Relaxed structures: Ti2Pd2GaBi

Films of Ti2Pd2GaBi with (110) faces were cut to different thicknesses. Each has the bulk's composition, and bare surfaces. The in-plane lattice was held at the bulk's, and all atoms relaxed.

Ti2Pd2GaBi (I-42d), relaxed in PBEsol:
{"group": "I-42d", "cell": {"a": 6.107, "c": 12.123}, "sites": [["Bi", "4b", 0, 0, 0.5], ["Ga", "4a", 0, 0, 0], ["Pd", "8d", 0.2321, 0.75, 0.125], ["Ti", "8c", 0, 0, 0.2433]]}

Ti2Pd2GaBi (I-42d), relaxed in r2SCAN+D3(BJ):
{"group": "I-42d", "cell": {"a": 6.111, "c": 12.134}, "sites": [["Bi", "4b", 0, 0, 0.5], ["Ga", "4a", 0, 0, 0], ["Pd", "8d", 0.2319, 0.75, 0.125], ["Ti", "8c", 0, 0, 0.243]]}

The (110) surface of Ti2Pd2GaBi (I-42d), 4.3 Å film, relaxed in r2SCAN:
12
Lattice="7.4913 -0.0015 0 -2.4491 7.0797 0 0 0 15.3135" pbc="T T F"
Bi 1.092 7.018 5.907
Ti 3.643 5.316 6.678
Pd 3.822 2.707 6.844
Ga 6.007 3.878 6.827
Pd -1.582 6.419 6.845
Ti 5.926 1.205 7.174
Ti 2.18 1.206 8.139
Pd 0.076 2.708 8.47
Ga 2.261 3.879 8.486
Pd 2.164 6.419 8.469
Ti -0.103 5.317 8.635
Bi 4.838 7.017 9.406

The (110) surface of Ti2Pd2GaBi (I-42d), 4.3 Å film, relaxed in PBEsol:
12
Lattice="7.4422 0 0 -2.4316 7.0338 0 0 0 15.3135" pbc="T T F"
Bi 1.092 6.951 5.93
Ti 3.622 5.299 6.682
Pd 3.791 2.68 6.837
Ga 5.963 3.858 6.845
Pd -1.566 6.389 6.827
Ti 5.887 1.199 7.192
Ti 2.166 1.199 8.121
Pd 0.07 2.68 8.476
Ga 2.242 3.858 8.468
Pd 2.155 6.389 8.486
Ti -0.099 5.299 8.631
Bi 4.813 6.951 9.384

The (110) surface of Ti2Pd2GaBi (I-42d), 4.3 Å film, relaxed in r2SCAN+D3(BJ):
12
Lattice="7.4484 -0.0006 0 -2.4342 7.0394 0 0 0 15.3135" pbc="T T F"
Bi 1.08 6.974 5.9
Ti 3.612 5.284 6.67
Pd 3.801 2.693 6.84
Ga 5.987 3.858 6.805
Pd -1.58 6.392 6.842
Ti 5.903 1.194 7.159
Ti 2.179 1.194 8.155
Pd 0.077 2.694 8.474
Ga 2.263 3.858 8.508
Pd 2.144 6.391 8.472
Ti -0.112 5.284 8.644
Bi 4.804 6.974 9.414

The (110) surface of Ti2Pd2GaBi (I-42d), 6.5 Å film, relaxed in r2SCAN:
18
Lattice="7.4913 -0.0015 0 -2.4491 7.0797 0 0 0 17.4726" pbc="T T F"
Bi 1.448 6.984 6.209
Pd -1.197 6.157 6.632
Pd 3.743 2.71 6.711
Ti 3.786 5.225 6.711
Ga 6.051 3.685 6.839
Ti 1.491 1.697 6.89
Bi 7.412 0.055 8.736
Ti 4.926 1.826 8.736
Pd 0.024 2.775 8.677
Ga 2.478 3.57 8.736
Ti 0.055 5.296 8.736
Pd 2.427 6.149 8.796
Ga 3.537 0.155 10.634
Ti 3.925 5.115 10.583
Ti 1.341 1.792 10.762
Pd 3.704 2.656 10.761
Pd -1.168 6.198 10.841
Bi -1.086 3.428 11.264

The (110) surface of Ti2Pd2GaBi (I-42d), 6.5 Å film, relaxed in PBEsol:
18
Lattice="7.4422 0 0 -2.4316 7.0338 0 0 0 17.4726" pbc="T T F"
Bi 1.451 6.938 6.224
Pd -1.187 6.126 6.616
Pd 3.72 2.692 6.702
Ti 3.77 5.199 6.739
Ga 6.022 3.661 6.842
Ti 1.483 1.679 6.91
Bi 7.369 0.052 8.736
Ti 4.884 1.823 8.736
Pd 0.014 2.762 8.681
Ga 2.46 3.549 8.736
Ti 0.04 5.273 8.736
Pd 2.405 6.118 8.792
Ga 3.518 0.146 10.631
Ti 3.908 5.084 10.562
Ti 1.329 1.772 10.734
Pd 3.681 2.639 10.771
Pd -1.167 6.154 10.857
Bi -1.073 3.396 11.249

The (110) surface of Ti2Pd2GaBi (I-42d), 6.5 Å film, relaxed in r2SCAN+D3(BJ):
18
Lattice="7.4484 -0.0006 0 -2.4342 7.0394 0 0 0 17.4726" pbc="T T F"
Bi 1.444 6.945 6.204
Pd -1.191 6.124 6.619
Pd 3.716 2.69 6.703
Ti 3.765 5.197 6.701
Ga 6.031 3.652 6.824
Ti 1.454 1.705 6.856
Bi 7.381 0.047 8.736
Ti 4.9 1.815 8.736
Pd 0.026 2.756 8.684
Ga 2.47 3.546 8.736
Ti 0.054 5.267 8.736
Pd 2.418 6.114 8.789
Ga 3.533 0.146 10.649
Ti 3.878 5.108 10.617
Ti 1.332 1.783 10.771
Pd 3.686 2.647 10.77
Pd -1.163 6.163 10.854
Bi -1.077 3.405 11.269

The (110) surface of Ti2Pd2GaBi (I-42d), 8.6 Å film, relaxed in r2SCAN:
24
Lattice="7.4913 -0.0015 0 -2.4491 7.0797 0 0 0 19.6317" pbc="T T F"
Bi 1.456 6.993 6.171
Pd 3.717 2.698 6.747
Ti 3.795 5.195 6.694
Pd -1.19 6.172 6.662
Ti 1.465 1.733 6.801
Ga 6.042 3.667 6.867
Pd 0.094 2.732 8.621
Ti 4.882 1.741 8.741
Ti 0.117 5.326 8.684
Pd 2.447 6.151 8.739
Bi 7.437 0.031 8.798
Ga 2.511 3.57 8.795
Ga 3.735 0.03 10.837
Bi 6.213 3.571 10.834
Ti 1.342 1.786 10.948
Pd 3.672 2.611 10.893
Ti 3.657 5.281 10.891
Pd -1.131 6.272 11.01
Ga 7.267 0.127 12.765
Ti 0.241 5.273 12.831
Ti 5.019 1.656 12.938
Pd 2.493 6.237 12.885
Pd 0.035 2.632 12.969
Bi 2.681 3.453 13.461

The (110) surface of Ti2Pd2GaBi (I-42d), 8.6 Å film, relaxed in PBEsol:
24
Lattice="7.4422 0 0 -2.4316 7.0338 0 0 0 19.6317" pbc="T T F"
Bi 1.447 6.945 6.202
Pd 3.697 2.679 6.742
Ti 3.777 5.179 6.718
Pd -1.183 6.141 6.672
Ti 1.441 1.712 6.803
Ga 6.008 3.65 6.888
Pd 0.095 2.702 8.627
Ti 4.853 1.734 8.74
Ti 0.112 5.289 8.704
Pd 2.43 6.118 8.748
Bi 7.392 0.022 8.812
Ga 2.499 3.549 8.791
Ga 3.715 0.032 10.841
Bi 6.176 3.538 10.82
Ti 1.328 1.772 10.928
Pd 3.646 2.601 10.884
Ti 3.637 5.251 10.892
Pd -1.12 6.219 11.005
Ga 7.224 0.133 12.744
Ti 0.225 5.229 12.829
Ti 4.993 1.663 12.913
Pd 2.481 6.196 12.889
Pd 0.032 2.624 12.959
Bi 2.663 3.428 13.43

The (110) surface of Ti2Pd2GaBi (I-42d), 8.6 Å film, relaxed in r2SCAN+D3(BJ):
24
Lattice="7.4484 -0.0006 0 -2.4342 7.0394 0 0 0 19.6317" pbc="T T F"
Bi 1.454 6.949 6.174
Pd 3.694 2.679 6.742
Ti 3.774 5.171 6.698
Pd -1.183 6.142 6.654
Ti 1.432 1.737 6.778
Ga 6.02 3.64 6.856
Pd 0.092 2.713 8.627
Ti 4.856 1.734 8.739
Ti 0.113 5.297 8.688
Pd 2.435 6.118 8.743
Bi 7.403 0.025 8.797
Ga 2.501 3.546 8.794
Ga 3.718 0.027 10.838
Bi 6.186 3.545 10.835
Ti 1.33 1.777 10.944
Pd 3.652 2.599 10.888
Ti 3.639 5.253 10.892
Pd -1.125 6.233 11.005
Ga 7.237 0.12 12.776
Ti 4.991 1.652 12.933
Ti 0.215 5.257 12.854
Pd 2.477 6.198 12.89
Pd 0.034 2.622 12.978
Bi 2.672 3.43 13.458
